Hexagonal TaNiCu from first principles

The starting structure is a calculated one from the Alexandria database (agm003159471).

How was it computed?
Our DFT code relaxed the cell in r2SCAN, with our DFT code's soft PAW datasets, plane waves to 500 eV, Gaussian smearing of 0.1 eV. A copy was also relaxed with the hybrid HSE06 (our DFT code).

Computing times, on virtual CPUs of a shared AMD EPYC server
Method | k-points | One run
r2SCAN (our DFT code) | 11×11×15 | 39 s on 1 CPU
r2SCAN+rVV10 (our DFT code) | 11×11×15 | 24 s on 1 CPU
HSE06 (our DFT code) | 9×9×12 | 36 s on 4 CPUs
RPA@r2SCAN (VASP) | n/a | not given
One run is the wall time to compute the 3-atom cell from scratch, at fixed geometry with those k-points, plus any analysis of its bands, orbitals and charges, which differs between methods. The RPA's time for a cell covers about twenty starts of its program, on the primitive cell and several k-meshes, which count as one run.

The properties listed below are for a state with no moment on Ni. The plasma energy is the unscreened one, from the bands' slopes on the Fermi surface, which was sampled on a fine grid of its own, and not on the k-mesh. It is not the plasmon's energy, which is shifted by transitions between bands. Among metals that have been measured, Drude fits to optical data mostly come within 10% of such values for simple and noble metals. They are up to about 40% lower for transition metals and their compounds, and lower still for strongly correlated ones. The mean over directions is a root mean square. Spin-orbit coupling can matter with Ta: in tests on metals with 5d elements, it lowered the plasma energy by 5% typically and 17% at most. The resistivity is only the part that phonons cause in a perfect, ordered crystal, by the Boltzmann equation with harmonic phonons and no thermal expansion. In tests, half of 74 compounds measured 1.1 to 2 times r2SCAN's value, or 1.2 to 2.1 times PBEsol's, in part from their defects. A quarter measured more, carbides often several times as much, and a few about a third less than was computed. Spin-orbit coupling is left out, and can matter with Ta: in tests with Ta, W, Re, Ir and Pt, leaving it out put the resistivity 4 to 36% low. The mean over directions is the inverse of the mean conductivity, and is near a polycrystal's value. HSE06 tends to make a metal's bands too wide and its moments too large, so a GGA is often nearer to measurement.

Where are the atoms?
data_TaNiCu
_symmetry_space_group_name_H-M 'P-6m2'
_symmetry_Int_Tables_number 187
_cell_length_a 4.155
_cell_length_b 4.155
_cell_length_c 2.63
_cell_angle_alpha 90
_cell_angle_beta 90
_cell_angle_gamma 120
loop_
_atom_site_label
_atom_site_fract_x
_atom_site_fract_y
_atom_site_fract_z
Ni1 0.3333 0.6667 0.5
Cu1 0.6667 0.3333 0.5
Ta1 0 0 0

What is known of its stability?
At 0 K, r2SCAN finds no imaginary vibration in a supercell of 240 atoms. The RPA's numerical error is about 5 meV per atom in a crystal with a clear gap and 15 in one without, or at times three times that, so it doesn't resolve smaller differences. Its formation energies count from magnetic elements whose own energies can be 0.1 to 0.2 eV per atom off. In RPA@r2SCAN (VASP), at the r2SCAN geometry, this crystal's formation energy from the elements is −0.090 eV/atom.

What does the calculation predict?
Property | Method and value
Formation energy (eV/atom) | r2SCAN gives −0.093, HSE06 gives −0.023
Volume per atom (Å³) | r2SCAN gives 13.11, HSE06 gives 13.21
Resistivity from phonons at 300 K (mean over directions), in μΩ cm | r2SCAN gives 27.7
Drude plasma energy (mean over directions), in eV | r2SCAN gives 5.74

It has no band gap in r2SCAN, and the states at the Fermi level are mainly Ta d and Ni d. It has none in HSE06 either.